Relaxed structures: Na4NCl

In Na4NCl, every Cl atom was replaced by Br or I. Each began in the structure of Na4NCl, and the atoms and the lattice relaxed within its symmetry.

Na4NI (P-6m2), unstable to distortion according to a learned potential, relaxed in PBE (GPAW):
{"group": "P-6m2", "cell": {"a": 4.73, "c": 7.929}, "sites": [["I", "1d", "1/3", "2/3", 0.5], ["N", "1a", 0, 0, 0], ["Na", "1b", 0, 0, 0.5], ["Na", "1c", "1/3", "2/3", 0], ["Na", "2i", "2/3", "1/3", 0.174]]}

Na4NBr (P-6m2), held on the lattice of Na4NCl, relaxed in PBE (GPAW):
{"group": "P-6m2", "cell": {"a": 4.346, "c": 8.012}, "sites": [["Br", "1d", "1/3", "2/3", 0.5], ["N", "1a", 0, 0, 0], ["Na", "1b", 0, 0, 0.5], ["Na", "1c", "1/3", "2/3", 0], ["Na", "2i", "2/3", "1/3", 0.1715]]}
